Relaxed structures: BaSr2Hf3O9

In BaSr2Hf3O9, one O atom in 18 (site 2 of 4) was replaced by F or P. All runs used one cell of 30 atoms, in which the atoms and the lattice relaxed.

F substituting for O (site 2 of 4) in BaSr2Hf3O9 (P4/mmm), 1 in 18, relaxed in PBEsol (VASP):
{"group": "I4/mmm", "cell": {"a": 5.819, "c": 24.866}, "sites": [["Ba", "4c", 0, 0.5, 0], ["F", "2a", 0, 0, 0], ["Hf", "4e", 0, 0, 0.09], ["Hf", "4e", 0, 0, 0.252], ["Hf", "4e", 0, 0, 0.4164], ["O", "2b", 0, 0, 0.5], ["O", "4e", 0, 0, 0.1687], ["O", "4e", 0, 0, 0.3339], ["O", "8f", 0.25, 0.25, 0.25], ["O", "16m", 0.2482, 0.2482, 0.0838], ["Sr", "8g", 0, 0.5, 0.1688]]}

P substituting for O (site 2 of 4) in BaSr2Hf3O9 (P4/mmm), 1 in 18, relaxed in PBEsol (VASP):
{"group": "I4/mmm", "cell": {"a": 5.817, "c": 25.782}, "sites": [["Ba", "4c", 0, 0.5, 0], ["Hf", "4e", 0, 0, 0.0973], ["Hf", "4e", 0, 0, 0.2534], ["Hf", "4e", 0, 0, 0.4127], ["O", "2b", 0, 0, 0.5], ["O", "4e", 0, 0, 0.1736], ["O", "4e", 0, 0, 0.3322], ["O", "8f", 0.25, 0.25, 0.25], ["O", "16m", 0.2494, 0.2494, 0.4073], ["P", "2a", 0, 0, 0], ["Sr", "8g", 0, 0.5, 0.1697]]}
